Tetragonal Ho2NiGa12 from first principles

The starting structure is that of Sm2PdGa12 (P4/nbm), with Sm replaced by Ho, and Pd replaced by Ni.

VASP relaxed the atoms and the lattice in PBE, with PBE PAW potentials (Ni_pv, Ga_d, Ho_3), a 520 eV cutoff, Gaussian smearing of 0.1 eV and 5×5×2 k-points along the computed cell's own vectors. The spins are collinear and spin–orbit coupling is left out, so no moment has an orbital part. An atom's moment is the part within a sphere round it, so the atoms' moments needn't add up to the cell's.

Computing times, on virtual CPUs of a shared server
Method | k-points | Work | Runs | Total CPU time
PBE (VASP) | 5×5×2 | 1 cell of 30 atoms, relaxed | 4 | 6.3 h
A total includes any relaxation, mostly from another method's geometry, and further runs for band edges, spin states, other properties or references, whose cells and meshes can differ.

The 4f electrons of Ho are frozen in the core, as in Ho³⁺, so no computed moment includes theirs. By Hund's rules the free ion has 10 μB, from spin and orbit together, and a crystal's field can lower that. The PBE formation energy is against the pure elements, each relaxed by the same method, and has no fitted corrections. In a test on known compounds, such values lay typically 0.05 eV per atom from measured enthalpies, and over 0.18 in one case of ten. It doesn't show whether the crystal is stable against other compounds.

The crystal is tetragonal (P4/nbm). Its 30-atom cell in fractional coordinates:
a, b, c = 6.001, 6.001, 15.372 Å; α, β, γ = 90°, 90°, 90°
Ni 0.5 0 0
Ni 0 0.5 0
Ga 0 0 0.1847
Ga 0.5 0.5 0.1847
Ga 0.5 0.5 0.8153
Ga 0 0 0.8153
Ga 0 0 0.3415
Ga 0.5 0.5 0.3415
Ga 0.5 0.5 0.6585
Ga 0 0 0.6585
Ga 0.2504 0.7504 0.9147
Ga 0.7504 0.7496 0.9147
Ga 0.2496 0.2504 0.9147
Ga 0.7496 0.2496 0.9147
Ga 0.2496 0.7496 0.0853
Ga 0.7496 0.7504 0.0853
Ga 0.2504 0.2496 0.0853
Ga 0.7504 0.2504 0.0853
Ga 0.3327 0.8327 0.4283
Ga 0.8327 0.6673 0.4283
Ga 0.1673 0.3327 0.4283
Ga 0.6673 0.1673 0.4283
Ga 0.1673 0.6673 0.5717
Ga 0.6673 0.8327 0.5717
Ga 0.3327 0.1673 0.5717
Ga 0.8327 0.3327 0.5717
Ho 0.5 0 0.2435
Ho 0 0.5 0.2435
Ho 0 0.5 0.7565
Ho 0.5 0 0.7565

Spin moments in μB, without the 4f electrons of Ho, in the same order of atoms:
PBE: 0.00 0.00 0.00 0.00 0.00 0.00 0.00 0.00 0.00 0.00 0.00 0.00 0.00 0.00 0.00 0.00 0.00 0.00 0.00 0.00 0.00 0.00 0.00 0.00 0.00 0.00 0.00 0.00 0.00 0.00

Property | Method and value
Net spin moment of the 30-atom cell, without the 4f electrons of Ho | PBE gives 0.00 μB
Formation energy | PBE gives −0.347 eV/atom
Volume | PBE gives 18.45 Å³ per atom

In PBE the state given has no atom with a moment of 0.1 μB or more, and no gap or one of under 0.1 eV. Its spins started with sizes of 1.5 μB on Ni. The crystal was first relaxed from a start with parallel spins, and one other pattern of signs was then tried at that geometry. That ended with much the same moments as the first. An order that wasn't tried may lie lower. The relaxation kept the symmetry of the atoms and their starting spins. Any distortions of under 0.02 Å were then averaged out.